Relaxed structures: Sb2Sc2Se3Te3

In Sb2Sc2Se3Te3, a fraction x of the Sc atoms was replaced by Bi. Every composition used one cell of 20 atoms with 4 of these sites, and the atoms and the lattice relaxed.

Sb2Sc2Se3Te3 (Cm), relaxed in r2SCAN+D3(BJ) (VASP):
{"group": "Cm", "cell": {"a": 7.006, "b": 4.057, "c": 19.788, "beta": 96.91}, "sites": [["Sb", "2a", 0.3019, 0, 0.9031], ["Sb", "2a", 0.3049, 0.5, 0.4138], ["Sc", "2a", 0.1964, 0.5, 0.0868], ["Sc", "2a", 0.1994, 0, 0.5987], ["Se", "2a", 0.0022, 0, 0.0071], ["Se", "2a", 0.0045, 0.5, 0.5168], ["Se", "2a", 0.3878, 0.5, 0.6648], ["Te", "2a", 0.1048, 0.5, 0.8143], ["Te", "2a", 0.1077, 0, 0.3247], ["Te", "2a", 0.3904, 0, 0.17]]}

Sb2Sc2Se3Te3 (Cm), relaxed in rev-vdW-DF2 (VASP):
{"group": "Cm", "cell": {"a": 7.016, "b": 4.064, "c": 19.72, "beta": 96.98}, "sites": [["Sb", "2a", 0.3014, 0, 0.9023], ["Sb", "2a", 0.3048, 0.5, 0.4126], ["Sc", "2a", 0.1964, 0.5, 0.0877], ["Sc", "2a", 0.2002, 0, 0.5994], ["Se", "2a", 0.0022, 0, 0.0085], ["Se", "2a", 0.005, 0.5, 0.5176], ["Se", "2a", 0.3889, 0.5, 0.6666], ["Te", "2a", 0.1036, 0.5, 0.8117], ["Te", "2a", 0.1067, 0, 0.3216], ["Te", "2a", 0.3908, 0, 0.172]]}

Sb2Sc2Se3Te3 (Cm), relaxed in HSE06+D3 (VASP):
{"group": "Cm", "cell": {"a": 6.994, "b": 4.04, "c": 19.695, "beta": 96.82}, "sites": [["Sb", "2a", 0.1951, 0, 0.5869], ["Sb", "2a", 0.1979, 0.5, 0.0968], ["Sc", "2a", 0.3011, 0.5, 0.4017], ["Sc", "2a", 0.3043, 0, 0.9127], ["Se", "2a", 0.1122, 0, 0.335], ["Se", "2a", 0.4954, 0, 0.4839], ["Se", "2a", 0.4979, 0.5, 0.9929], ["Te", "2a", 0.11, 0.5, 0.8292], ["Te", "2a", 0.3917, 0.5, 0.6756], ["Te", "2a", 0.3944, 0, 0.1853]]}

Sb4Sc3BiSe6Te6 (Pm), relaxed in rev-vdW-DF2 (VASP):
{"group": "Pm", "cell": {"a": 7.132, "b": 4.109, "c": 19.702, "beta": 96.84}, "sites": [["Bi", "1a", 0.7997, 0, 0.3975], ["Sb", "1a", 0.199, 0, 0.5874], ["Sb", "1a", 0.6982, 0, 0.0959], ["Sb", "1b", 0.1974, 0.5, 0.0954], ["Sb", "1b", 0.6963, 0.5, 0.5914], ["Sc", "1a", 0.3046, 0, 0.9126], ["Sc", "1b", 0.2977, 0.5, 0.4043], ["Sc", "1b", 0.8039, 0.5, 0.9125], ["Se", "1a", 0.1311, 0, 0.3296], ["Se", "1a", 0.4786, 0, 0.487], ["Se", "1a", 0.997, 0, 0.9911], ["Se", "1b", 0.0169, 0.5, 0.49], ["Se", "1b", 0.4974, 0.5, 0.9912], ["Se", "1b", 0.5835, 0.5, 0.3238], ["Te", "1a", 0.3935, 0, 0.1853], ["Te", "1a", 0.6105, 0, 0.8297], ["Te", "1a", 0.8948, 0, 0.68], ["Te", "1b", 0.1108, 0.5, 0.8299], ["Te", "1b", 0.3939, 0.5, 0.68], ["Te", "1b", 0.8952, 0.5, 0.1853]]}

Sb4Sc3BiSe6Te6 (Pm), relaxed in HSE06+D3 (VASP):
{"group": "Pm", "cell": {"a": 7.1, "b": 4.076, "c": 19.821, "beta": 96.71}, "sites": [["Bi", "1a", 0.8019, 0, 0.3986], ["Sb", "1a", 0.201, 0, 0.5848], ["Sb", "1a", 0.6963, 0, 0.0941], ["Sb", "1b", 0.1964, 0.5, 0.0937], ["Sb", "1b", 0.6977, 0.5, 0.5926], ["Sc", "1a", 0.3042, 0, 0.9131], ["Sc", "1b", 0.2984, 0.5, 0.4066], ["Sc", "1b", 0.804, 0.5, 0.9132], ["Se", "1a", 0.128, 0, 0.3324], ["Se", "1a", 0.4776, 0, 0.4879], ["Se", "1a", 0.9972, 0, 0.9928], ["Se", "1b", 0.0184, 0.5, 0.4913], ["Se", "1b", 0.4966, 0.5, 0.9928], ["Se", "1b", 0.5887, 0.5, 0.3275], ["Te", "1a", 0.3916, 0, 0.1809], ["Te", "1a", 0.6106, 0, 0.8321], ["Te", "1a", 0.8958, 0, 0.6769], ["Te", "1b", 0.1104, 0.5, 0.8316], ["Te", "1b", 0.3929, 0.5, 0.6762], ["Te", "1b", 0.8925, 0.5, 0.1809]]}

Sb2ScBiSe3Te3 (Pm), relaxed in r2SCAN+D3(BJ) (VASP):
{"group": "Pm", "cell": {"a": 7.245, "b": 4.123, "c": 20.094, "beta": 96.64}, "sites": [["Bi", "1a", 0.3077, 0, 0.9058], ["Bi", "1a", 0.8018, 0, 0.3991], ["Sb", "1a", 0.2001, 0, 0.5807], ["Sb", "1a", 0.704, 0, 0.0907], ["Sb", "1b", 0.1996, 0.5, 0.1016], ["Sb", "1b", 0.6927, 0.5, 0.5873], ["Sc", "1b", 0.2957, 0.5, 0.4061], ["Sc", "1b", 0.8003, 0.5, 0.9216], ["Se", "1a", 0.1266, 0, 0.3355], ["Se", "1a", 0.474, 0, 0.4871], ["Se", "1a", 0.9747, 0, 0.9975], ["Se", "1b", 0.0194, 0.5, 0.4905], ["Se", "1b", 0.5242, 0.5, 0.0017], ["Se", "1b", 0.5891, 0.5, 0.3309], ["Te", "1a", 0.3966, 0, 0.1833], ["Te", "1a", 0.629, 0, 0.8311], ["Te", "1a", 0.891, 0, 0.6701], ["Te", "1b", 0.0855, 0.5, 0.8263], ["Te", "1b", 0.3927, 0.5, 0.671], ["Te", "1b", 0.8952, 0.5, 0.1822]]}

Sb2ScBiSe3Te3 (Pm), relaxed in rev-vdW-DF2 (VASP):
{"group": "Pm", "cell": {"a": 7.261, "b": 4.145, "c": 19.885, "beta": 96.8}, "sites": [["Bi", "1a", 0.3073, 0, 0.9045], ["Bi", "1a", 0.8006, 0, 0.398], ["Sb", "1a", 0.1997, 0, 0.5839], ["Sb", "1a", 0.7033, 0, 0.0935], ["Sb", "1b", 0.1989, 0.5, 0.1006], ["Sb", "1b", 0.6921, 0.5, 0.587], ["Sc", "1b", 0.2955, 0.5, 0.4051], ["Sc", "1b", 0.8003, 0.5, 0.9204], ["Se", "1a", 0.1301, 0, 0.3333], ["Se", "1a", 0.4766, 0, 0.4868], ["Se", "1a", 0.9769, 0, 0.9964], ["Se", "1b", 0.0177, 0.5, 0.4902], ["Se", "1b", 0.5227, 0.5, 0.0009], ["Se", "1b", 0.5845, 0.5, 0.3276], ["Te", "1a", 0.3971, 0, 0.1859], ["Te", "1a", 0.6318, 0, 0.8285], ["Te", "1a", 0.8914, 0, 0.6732], ["Te", "1b", 0.0821, 0.5, 0.823], ["Te", "1b", 0.3944, 0.5, 0.6754], ["Te", "1b", 0.8968, 0.5, 0.1859]]}

Sb2ScBiSe3Te3 (Pm), relaxed in HSE06+D3 (VASP):
{"group": "Pm", "cell": {"a": 7.228, "b": 4.104, "c": 20.129, "beta": 96.59}, "sites": [["Bi", "1a", 0.3072, 0, 0.9044], ["Bi", "1a", 0.8022, 0, 0.3996], ["Sb", "1a", 0.2015, 0, 0.5802], ["Sb", "1a", 0.7049, 0, 0.0888], ["Sb", "1b", 0.2007, 0.5, 0.1018], ["Sb", "1b", 0.6939, 0.5, 0.5886], ["Sc", "1b", 0.2953, 0.5, 0.4076], ["Sc", "1b", 0.7998, 0.5, 0.9221], ["Se", "1a", 0.1251, 0, 0.3364], ["Se", "1a", 0.4733, 0, 0.488], ["Se", "1a", 0.975, 0, 0.9974], ["Se", "1b", 0.0197, 0.5, 0.4916], ["Se", "1b", 0.5236, 0.5, 0.0013], ["Se", "1b", 0.5897, 0.5, 0.3321], ["Te", "1a", 0.3967, 0, 0.1823], ["Te", "1a", 0.6295, 0, 0.8312], ["Te", "1a", 0.8912, 0, 0.67], ["Te", "1b", 0.0838, 0.5, 0.8262], ["Te", "1b", 0.3925, 0.5, 0.6703], ["Te", "1b", 0.8945, 0.5, 0.1801]]}

Sb4ScBi3Se6Te6 (Pm), relaxed in rev-vdW-DF2 (VASP):
{"group": "Pm", "cell": {"a": 7.325, "b": 4.194, "c": 19.836, "beta": 96.81}, "sites": [["Bi", "1a", 0.3073, 0, 0.9048], ["Bi", "1a", 0.8011, 0, 0.4003], ["Bi", "1b", 0.2996, 0.5, 0.4005], ["Sb", "1a", 0.1972, 0, 0.5896], ["Sb", "1a", 0.7026, 0, 0.0922], ["Sb", "1b", 0.1982, 0.5, 0.0997], ["Sb", "1b", 0.6939, 0.5, 0.5877], ["Sc", "1b", 0.8004, 0.5, 0.9206], ["Se", "1a", 0.1073, 0, 0.3207], ["Se", "1a", 0.4986, 0, 0.4952], ["Se", "1a", 0.9746, 0, 0.9959], ["Se", "1b", 0.5244, 0.5, 0.0009], ["Se", "1b", 0.6067, 0.5, 0.3199], ["Se", "1b", 0.9976, 0.5, 0.4952], ["Te", "1a", 0.3951, 0, 0.1841], ["Te", "1a", 0.6317, 0, 0.8293], ["Te", "1a", 0.8907, 0, 0.6766], ["Te", "1b", 0.0841, 0.5, 0.8243], ["Te", "1b", 0.3931, 0.5, 0.6782], ["Te", "1b", 0.8955, 0.5, 0.1846]]}

Sb4ScBi3Se6Te6 (Pm), relaxed in HSE06+D3 (VASP):
{"group": "Pm", "cell": {"a": 7.26, "b": 4.145, "c": 20.181, "beta": 96.67}, "sites": [["Bi", "1a", 0.3078, 0, 0.9048], ["Bi", "1a", 0.8007, 0, 0.4029], ["Bi", "1b", 0.2995, 0.5, 0.4028], ["Sb", "1a", 0.196, 0, 0.5873], ["Sb", "1a", 0.7053, 0, 0.0872], ["Sb", "1b", 0.2002, 0.5, 0.1005], ["Sb", "1b", 0.694, 0.5, 0.5865], ["Sc", "1b", 0.8003, 0.5, 0.9221], ["Se", "1a", 0.1073, 0, 0.3263], ["Se", "1a", 0.4981, 0, 0.4964], ["Se", "1a", 0.974, 0, 0.9971], ["Se", "1b", 0.5259, 0.5, 0.0012], ["Se", "1b", 0.6072, 0.5, 0.326], ["Se", "1b", 0.9974, 0.5, 0.4962], ["Te", "1a", 0.3953, 0, 0.1802], ["Te", "1a", 0.6298, 0, 0.832], ["Te", "1a", 0.8898, 0, 0.672], ["Te", "1b", 0.0861, 0.5, 0.8277], ["Te", "1b", 0.3909, 0.5, 0.6727], ["Te", "1b", 0.8945, 0.5, 0.1781]]}

Sb2Bi2Se3Te3 (Cm), relaxed in r2SCAN+D3(BJ) (VASP):
{"group": "Cm", "cell": {"a": 7.292, "b": 4.21, "c": 20.252, "beta": 96.9}, "sites": [["Bi", "2a", 0.3015, 0.5, 0.402], ["Bi", "2a", 0.3053, 0, 0.9137], ["Sb", "2a", 0.1943, 0, 0.5847], ["Sb", "2a", 0.1976, 0.5, 0.0959], ["Se", "2a", 0.002, 0, 0.0065], ["Se", "2a", 0.1092, 0, 0.3262], ["Se", "2a", 0.4985, 0, 0.4954], ["Te", "2a", 0.1085, 0.5, 0.8238], ["Te", "2a", 0.3901, 0.5, 0.6706], ["Te", "2a", 0.3931, 0, 0.1812]]}

Sb2Bi2Se3Te3 (Cm), relaxed in rev-vdW-DF2 (VASP):
{"group": "Cm", "cell": {"a": 7.348, "b": 4.241, "c": 19.908, "beta": 97.08}, "sites": [["Bi", "2a", 0.301, 0.5, 0.4002], ["Bi", "2a", 0.3047, 0, 0.9119], ["Sb", "2a", 0.195, 0, 0.5865], ["Sb", "2a", 0.1981, 0.5, 0.0979], ["Se", "2a", 0.0019, 0, 0.0064], ["Se", "2a", 0.1076, 0, 0.3218], ["Se", "2a", 0.4985, 0, 0.4952], ["Te", "2a", 0.1067, 0.5, 0.8194], ["Te", "2a", 0.3919, 0.5, 0.6749], ["Te", "2a", 0.3946, 0, 0.1859]]}

Sb2Bi2Se3Te3 (Cm), relaxed in HSE06+D3 (VASP):
{"group": "Cm", "cell": {"a": 7.261, "b": 4.192, "c": 20.234, "beta": 96.89}, "sites": [["Bi", "2a", 0.3014, 0.5, 0.4028], ["Bi", "2a", 0.3047, 0, 0.9132], ["Sb", "2a", 0.195, 0, 0.5854], ["Sb", "2a", 0.1978, 0.5, 0.0952], ["Se", "2a", 0.0019, 0, 0.006], ["Se", "2a", 0.1093, 0, 0.3272], ["Se", "2a", 0.4988, 0, 0.4963], ["Te", "2a", 0.1081, 0.5, 0.8237], ["Te", "2a", 0.3901, 0.5, 0.6705], ["Te", "2a", 0.3928, 0, 0.1796]]}
